Relaxed structures: MgZn2S2Se

In MgZn2S2Se, one S atom in 12 (next to 1 Mg and 3 Zn) was replaced by Cl, As or Te. All runs used one cell of 36 atoms, in which the atoms and the lattice relaxed.

MgZn2S2Se (Cm), relaxed in r2SCAN+D3(BJ):
{"group": "Cm", "cell": {"a": 12.97, "b": 3.918, "c": 5.557, "beta": 115.16}, "sites": [["Mg", "2a", 0.3269, 0, 0.3364], ["S", "2a", 0.1635, 0, 0.9037], ["S", "2a", 0.3328, 0.5, 0.5984], ["Se", "2a", 0.0046, 0.5, 0.2481], ["Zn", "2a", 0.0018, 0, 0.9857], ["Zn", "2a", 0.1704, 0.5, 0.6777]]}

Cl substituting for S (next to 1 Mg and 3 Zn) in MgZn2S2Se (Cm), 1 in 12, relaxed in r2SCAN:
36
Lattice="4.1662 -5.9924 5.0579 -4.1662 -5.9924 -5.0579 4.7643 0 -10.1182" pbc="T T T"
S 1.842 -5.992 -13.129
Mg 1.27 -7.995 -11.834
Mg 1.27 -3.989 -11.834
Zn 4.718 -7.97 -10.044
Zn 4.718 -4.015 -10.044
S 2.402 -7.947 -9.652
S 2.402 -4.037 -9.652
Zn 1.762 -5.992 -8.498
Zn 1.716 -9.781 -8.417
Zn 1.716 -2.204 -8.417
S 5.999 -7.989 -8.079
S -0.553 -5.992 -8.068
S 5.999 -3.996 -8.079
Mg -1.109 -7.987 -6.761
Mg 5.398 -5.992 -6.822
Mg -1.109 -3.998 -6.761
Se 2.906 -9.992 -6.299
Se 2.893 -5.992 -6.295
Se 2.906 -1.992 -6.299
Zn -3.984 -5.992 -5.061
Zn 2.32 -7.995 -4.979
Zn 2.32 -3.99 -4.979
S 0.005 -7.986 -4.571
Cl 6.553 -5.992 -4.633
S 0.005 -3.999 -4.571
Zn -0.597 -5.992 -3.428
S 3.6 -7.99 -3.003
S 3.6 -3.995 -3.003
Mg 3.08 -5.992 -1.687
Se 0.518 -9.957 -1.268
Se 0.543 -5.992 -1.252
Se 0.518 -2.027 -1.268
Zn 6.484 -5.992 0.088
S 4.178 -5.992 0.502
Zn 3.546 -7.994 1.6
Zn 3.546 -3.991 1.6

Cl substituting for S (next to 1 Mg and 3 Zn) in MgZn2S2Se (Cm), 1 in 12, relaxed in PBEsol:
36
Lattice="4.1447 -5.9603 5.0369 -4.1447 -5.9603 -5.0369 4.7422 0 -10.0782" pbc="T T T"
S 1.838 -5.96 -13.088
Mg 1.27 -7.954 -11.786
Mg 1.27 -3.967 -11.786
Zn 4.695 -7.926 -10.003
Zn 4.695 -3.995 -10.003
S 2.397 -7.902 -9.605
S 2.397 -4.019 -9.605
Zn 1.755 -5.96 -8.462
Zn 1.709 -9.73 -8.386
Zn 1.709 -2.191 -8.386
S 5.976 -7.944 -8.059
S -0.544 -5.96 -8.05
S 5.976 -3.976 -8.059
Mg 5.378 -5.96 -6.785
Mg -1.1 -7.944 -6.733
Mg -1.1 -3.977 -6.733
Se 2.884 -9.939 -6.273
Se 2.869 -5.96 -6.269
Se 2.884 -1.982 -6.273
Zn 2.306 -7.952 -4.961
Zn -3.982 -5.96 -5.04
Zn 2.306 -3.968 -4.961
Cl 6.533 -5.96 -4.585
S 0.01 -7.942 -4.543
S 0.01 -3.978 -4.543
Zn -0.596 -5.96 -3.417
S 3.586 -7.946 -3.006
S 3.586 -3.975 -3.006
Mg 3.068 -5.96 -1.677
Se 0.506 -9.901 -1.262
Se 0.506 -2.019 -1.262
Se 0.531 -5.96 -1.248
Zn 6.449 -5.96 0.085
S 4.163 -5.96 0.511
Zn 3.529 -7.952 1.592
Zn 3.529 -3.969 1.592

Cl substituting for S (next to 1 Mg and 3 Zn) in MgZn2S2Se (Cm), 1 in 12, relaxed in r2SCAN+D3(BJ):
36
Lattice="4.1427 -5.9647 5.0247 -4.1427 -5.9647 -5.0247 4.732 0 -10.0473" pbc="T T T"
S 1.824 -5.965 -13.035
Mg 1.257 -7.959 -11.751
Mg 1.257 -3.97 -11.751
Zn 4.689 -7.932 -9.972
Zn 4.689 -3.997 -9.972
S 2.385 -7.908 -9.585
S 2.385 -4.022 -9.585
Zn 1.707 -9.742 -8.37
Zn 1.75 -5.965 -8.44
Zn 1.707 -2.187 -8.37
S 5.96 -7.95 -8.016
S -0.552 -5.965 -8.014
S 5.96 -3.979 -8.016
Mg 5.365 -5.965 -6.762
Mg -1.105 -7.951 -6.718
Mg -1.105 -3.978 -6.718
Se 2.884 -9.946 -6.257
Se 2.884 -1.983 -6.257
Se 2.873 -5.965 -6.249
Zn -3.968 -5.965 -5.026
Zn 2.302 -7.959 -4.944
Zn 2.302 -3.971 -4.944
Cl 6.514 -5.965 -4.584
S 0.001 -7.948 -4.539
S 0.001 -3.981 -4.539
Zn -0.596 -5.965 -3.407
S 3.579 -7.951 -2.983
S 3.579 -3.978 -2.983
Mg 3.062 -5.965 -1.675
Se 0.514 -9.91 -1.258
Se 0.514 -2.019 -1.258
Se 0.541 -5.965 -1.244
Zn 6.444 -5.965 0.088
S 4.152 -5.965 0.501
Zn 3.525 -7.958 1.588
Zn 3.525 -3.972 1.588

As substituting for S (next to 1 Mg and 3 Zn) in MgZn2S2Se (Cm), 1 in 12, spin-polarized, relaxed in r2SCAN:
36
Lattice="4.1812 -5.9545 5.0244 -4.1812 -5.9545 -5.0244 4.7831 0 -10.0527" pbc="T T T"
Zn 0.629 -5.954 -14.971
S 1.93 -5.954 -13.035
Mg 1.279 -7.927 -11.759
Mg 1.279 -3.982 -11.759
Zn 4.734 -7.942 -9.992
Zn 4.734 -3.967 -9.992
S 2.416 -7.883 -9.585
S 2.416 -4.026 -9.585
Zn 1.745 -5.954 -8.438
S 6.025 -7.937 -8.022
S -0.561 -5.954 -8.044
S 6.025 -3.972 -8.022
Mg 5.343 -5.954 -6.785
Mg -1.11 -7.925 -6.71
Mg -1.11 -3.984 -6.71
Se 2.911 -9.924 -6.298
Se 2.911 -1.985 -6.298
Se 2.858 -5.954 -6.246
Zn 2.314 -7.966 -4.942
Zn 2.314 -3.943 -4.942
S 0.012 -7.948 -4.53
S 0.012 -3.961 -4.53
As 6.661 -5.954 -4.433
Zn 5.901 -8.034 -3.468
Zn 5.901 -3.875 -3.468
Zn -0.56 -5.954 -3.382
S 3.607 -7.972 -2.999
S 3.607 -3.937 -2.999
Mg 3.111 -5.954 -1.71
Se 0.554 -9.918 -1.244
Se 0.584 -5.954 -1.224
Se 0.554 -1.991 -1.244
Zn 6.506 -5.954 0.051
S 4.201 -5.954 0.487
Zn 3.563 -7.93 1.63
Zn 3.563 -3.979 1.63

As substituting for S (next to 1 Mg and 3 Zn) in MgZn2S2Se (Cm), 1 in 12, spin-polarized, relaxed in PBEsol:
36
Lattice="4.1667 -5.926 5.0036 -4.1667 -5.926 -5.0036 4.752 0 -9.9991" pbc="T T T"
Zn 0.62 -5.926 -14.879
S 1.927 -5.926 -12.972
Mg 1.262 -7.892 -11.7
Mg 1.262 -3.96 -11.7
Zn 4.703 -7.9 -9.936
Zn 4.703 -3.952 -9.936
S 2.403 -7.841 -9.529
S 2.403 -4.011 -9.529
Zn 1.726 -5.926 -8.396
S 5.99 -7.895 -7.989
S -0.567 -5.926 -8.019
S 5.99 -3.957 -7.989
Mg -1.111 -7.886 -6.675
Mg 5.317 -5.926 -6.717
Mg -1.111 -3.966 -6.675
Se 2.879 -9.878 -6.268
Se 2.879 -1.974 -6.268
Se 2.82 -5.926 -6.213
Zn 2.294 -7.928 -4.918
Zn 2.294 -3.924 -4.918
S 0.01 -7.913 -4.496
S 0.01 -3.939 -4.496
As 6.63 -5.926 -4.408
Zn 5.877 -7.998 -3.456
Zn 5.877 -3.854 -3.456
Zn -0.549 -5.926 -3.366
S 3.595 -7.936 -2.998
S 3.595 -3.916 -2.998
Mg 3.11 -5.926 -1.702
Se 0.536 -9.873 -1.233
Se 0.584 -5.926 -1.217
Se 0.536 -1.979 -1.233
Zn 6.471 -5.926 0.054
S 4.185 -5.926 0.5
Zn 3.541 -7.89 1.626
Zn 3.541 -3.962 1.626

As substituting for S (next to 1 Mg and 3 Zn) in MgZn2S2Se (Cm), 1 in 12, spin-polarized, relaxed in r2SCAN+D3(BJ):
36
Lattice="4.1588 -5.9239 4.9961 -4.1588 -5.9239 -4.9961 4.7606 0 -9.9987" pbc="T T T"
Zn 0.631 -5.924 -14.892
S 1.924 -5.924 -12.964
Mg 1.273 -7.885 -11.695
Mg 1.273 -3.963 -11.695
Zn 4.712 -7.901 -9.936
Zn 4.712 -3.947 -9.936
S 2.406 -7.842 -9.534
S 2.406 -4.006 -9.534
Zn 1.738 -5.924 -8.391
S 5.995 -7.896 -7.976
S -0.557 -5.924 -8
S 5.995 -3.951 -7.976
Mg -1.103 -7.882 -6.672
Mg 5.319 -5.924 -6.745
Mg -1.103 -3.965 -6.672
Se 2.898 -9.873 -6.267
Se 2.898 -1.974 -6.267
Se 2.847 -5.924 -6.211
Zn 2.302 -7.926 -4.916
Zn 2.302 -3.921 -4.916
S 0.012 -7.908 -4.505
S 0.012 -3.94 -4.505
As 6.628 -5.924 -4.408
Zn 5.869 -7.993 -3.453
Zn 5.869 -3.854 -3.453
Zn -0.554 -5.924 -3.364
S 3.588 -7.932 -2.981
S 3.588 -3.916 -2.981
Mg 3.097 -5.924 -1.702
Se 0.552 -9.866 -1.238
Se 0.585 -5.924 -1.216
Se 0.552 -1.981 -1.238
Zn 6.472 -5.924 0.047
S 4.179 -5.924 0.484
Zn 3.542 -7.889 1.619
Zn 3.542 -3.959 1.619

Te substituting for S (next to 1 Mg and 3 Zn) in MgZn2S2Se (Cm), 1 in 12, relaxed in r2SCAN:
36
Lattice="4.1723 -5.9549 5.085 -4.1723 -5.9549 -5.085 4.7912 0 -10.1886" pbc="T T T"
S 1.917 -5.955 -13.208
Mg 1.297 -7.94 -11.902
Mg 1.297 -3.969 -11.902
Zn 4.726 -7.962 -10.158
Zn 4.726 -3.948 -10.158
S 2.415 -7.893 -9.699
S 2.415 -4.017 -9.699
Zn 1.749 -5.955 -8.544
Zn 1.733 -9.758 -8.441
Zn 1.733 -2.152 -8.441
S 6.023 -7.984 -8.208
S 6.023 -3.926 -8.208
S -0.557 -5.955 -8.137
Mg 5.327 -5.955 -7.066
Mg -1.085 -7.923 -6.784
Mg -1.085 -3.987 -6.784
Se 2.936 -9.897 -6.303
Se 2.863 -5.955 -6.349
Se 2.936 -2.013 -6.303
Zn -4.026 -5.955 -5.052
Zn 2.346 -7.935 -4.975
Zn 2.346 -3.974 -4.975
S 0.027 -7.932 -4.589
Te 6.57 -5.955 -4.642
S 0.027 -3.978 -4.589
Zn -0.573 -5.955 -3.422
S 3.602 -7.96 -2.996
S 3.602 -3.95 -2.996
Mg 3.088 -5.955 -1.699
Se 0.562 -9.909 -1.308
Se 0.562 -2.001 -1.308
Se 0.551 -5.955 -1.246
Zn 6.502 -5.955 0.066
S 4.193 -5.955 0.488
Zn 3.558 -7.94 1.617
Zn 3.558 -3.97 1.617

Te substituting for S (next to 1 Mg and 3 Zn) in MgZn2S2Se (Cm), 1 in 12, relaxed in PBEsol:
36
Lattice="4.1492 -5.9242 5.063 -4.1492 -5.9242 -5.063 4.7703 0 -10.1493" pbc="T T T"
S 1.916 -5.924 -13.166
Mg 1.297 -7.899 -11.852
Mg 1.297 -3.949 -11.852
Zn 4.703 -7.922 -10.117
Zn 4.703 -3.927 -10.117
S 2.41 -7.852 -9.65
S 2.41 -3.997 -9.65
Zn 1.744 -5.924 -8.508
Zn 1.726 -9.707 -8.41
Zn 1.726 -2.141 -8.41
S 6.002 -7.946 -8.189
S 6.002 -3.902 -8.189
S -0.548 -5.924 -8.119
Mg 5.299 -5.924 -7.047
Mg -1.072 -7.879 -6.753
Mg -1.072 -3.969 -6.753
Se 2.914 -9.847 -6.28
Se 2.84 -5.924 -6.318
Se 2.914 -2.001 -6.28
Zn 2.333 -7.897 -4.956
Zn -4.003 -5.924 -5.031
Zn 2.333 -3.952 -4.956
S 0.033 -7.891 -4.557
Te 6.539 -5.924 -4.624
S 0.033 -3.958 -4.557
Zn -0.566 -5.924 -3.406
S 3.587 -7.919 -2.996
S 3.587 -3.929 -2.996
Mg 3.077 -5.924 -1.691
Se 0.551 -9.857 -1.303
Se 0.551 -1.991 -1.303
Se 0.541 -5.924 -1.237
Zn 6.465 -5.924 0.061
S 4.176 -5.924 0.496
Zn 3.541 -7.898 1.608
Zn 3.541 -3.95 1.608

Te substituting for S (next to 1 Mg and 3 Zn) in MgZn2S2Se (Cm), 1 in 12, relaxed in r2SCAN+D3(BJ):
36
Lattice="4.1496 -5.9231 5.058 -4.1496 -5.9231 -5.058 4.7657 0 -10.1351" pbc="T T T"
S 1.907 -5.923 -13.136
Mg 1.29 -7.898 -11.838
Mg 1.29 -3.948 -11.838
Zn 4.7 -7.92 -10.105
Zn 4.7 -3.926 -10.105
S 2.402 -7.851 -9.648
S 2.402 -3.996 -9.648
Zn 1.739 -5.923 -8.499
Zn 1.724 -9.706 -8.397
Zn 1.724 -2.141 -8.397
S 5.99 -7.943 -8.165
S 5.99 -3.903 -8.165
S -0.555 -5.923 -8.094
Mg 5.295 -5.923 -7.033
Mg -1.078 -7.879 -6.746
Mg -1.078 -3.967 -6.746
Se 2.923 -9.844 -6.27
Se 2.847 -5.923 -6.315
Se 2.923 -2.002 -6.27
Zn -4.002 -5.923 -5.025
Zn 2.334 -7.893 -4.948
Zn 2.334 -3.953 -4.948
S 0.027 -7.889 -4.564
Te 6.533 -5.923 -4.622
S 0.027 -3.957 -4.564
Zn -0.568 -5.923 -3.404
S 3.582 -7.917 -2.979
S 3.582 -3.929 -2.979
Mg 3.071 -5.923 -1.689
Se 0.56 -9.856 -1.303
Se 0.56 -1.99 -1.303
Se 0.55 -5.923 -1.239
Zn 6.467 -5.923 0.064
S 4.17 -5.923 0.486
Zn 3.538 -7.897 1.607
Zn 3.538 -3.949 1.607
